Relaxed structures: VPd3

In VPd3, one V atom in 8 was replaced by Ag, Cd or In. All runs used one cell of 32 atoms, in which the atoms and the lattice relaxed.

Ag substituting for V in VPd3 (Pm-3m), 1 in 8, spin-polarized, relaxed in r2SCAN:
{"group": "Pm-3m", "cell": {"a": 7.767}, "sites": [["Ag", "1a", 0, 0, 0], ["Pd", "12i", 0, 0.2553, 0.2553], ["Pd", "12j", 0.2504, 0.2504, 0.5], ["V", "1b", 0.5, 0.5, 0.5], ["V", "3c", 0, 0.5, 0.5], ["V", "3d", 0, 0, 0.5]]}

Ag substituting for V in VPd3 (Pm-3m), 1 in 8, spin-polarized, relaxed in PBEsol (doubtful):
{"group": "Pm-3m", "cell": {"a": 7.692}, "sites": [["Ag", "1a", 0, 0, 0], ["Pd", "12i", 0, 0.2558, 0.2558], ["Pd", "12j", 0.2513, 0.2513, 0.5], ["V", "1b", 0.5, 0.5, 0.5], ["V", "3c", 0, 0.5, 0.5], ["V", "3d", 0, 0, 0.5]]}

Cd substituting for V in VPd3 (Pm-3m), 1 in 8, spin-polarized, relaxed in r2SCAN:
{"group": "Pm-3m", "cell": {"a": 7.778}, "sites": [["Cd", "1a", 0, 0, 0], ["Pd", "12i", 0, 0.2556, 0.2556], ["Pd", "12j", 0.2504, 0.2504, 0.5], ["V", "1b", 0.5, 0.5, 0.5], ["V", "3c", 0, 0.5, 0.5], ["V", "3d", 0, 0, 0.5]]}

Cd substituting for V in VPd3 (Pm-3m), 1 in 8, spin-polarized, relaxed in PBEsol:
{"group": "Pm-3m", "cell": {"a": 7.699}, "sites": [["Cd", "1a", 0, 0, 0], ["Pd", "12i", 0, 0.2566, 0.2566], ["Pd", "12j", 0.2514, 0.2514, 0.5], ["V", "1b", 0.5, 0.5, 0.5], ["V", "3c", 0, 0.5, 0.5], ["V", "3d", 0, 0, 0.5]]}

In substituting for V in VPd3 (Pm-3m), 1 in 8, spin-polarized, relaxed in r2SCAN:
{"group": "Pm-3m", "cell": {"a": 7.784}, "sites": [["In", "1a", 0, 0, 0], ["Pd", "12i", 0, 0.255, 0.255], ["Pd", "12j", 0.2503, 0.2503, 0.5], ["V", "1b", 0.5, 0.5, 0.5], ["V", "3c", 0, 0.5, 0.5], ["V", "3d", 0, 0, 0.5]]}

In substituting for V in VPd3 (Pm-3m), 1 in 8, spin-polarized, relaxed in PBEsol:
{"group": "Pm-3m", "cell": {"a": 7.705}, "sites": [["In", "1a", 0, 0, 0], ["Pd", "12i", 0, 0.2562, 0.2562], ["Pd", "12j", 0.2513, 0.2513, 0.5], ["V", "1b", 0.5, 0.5, 0.5], ["V", "3c", 0, 0.5, 0.5], ["V", "3d", 0, 0, 0.5]]}
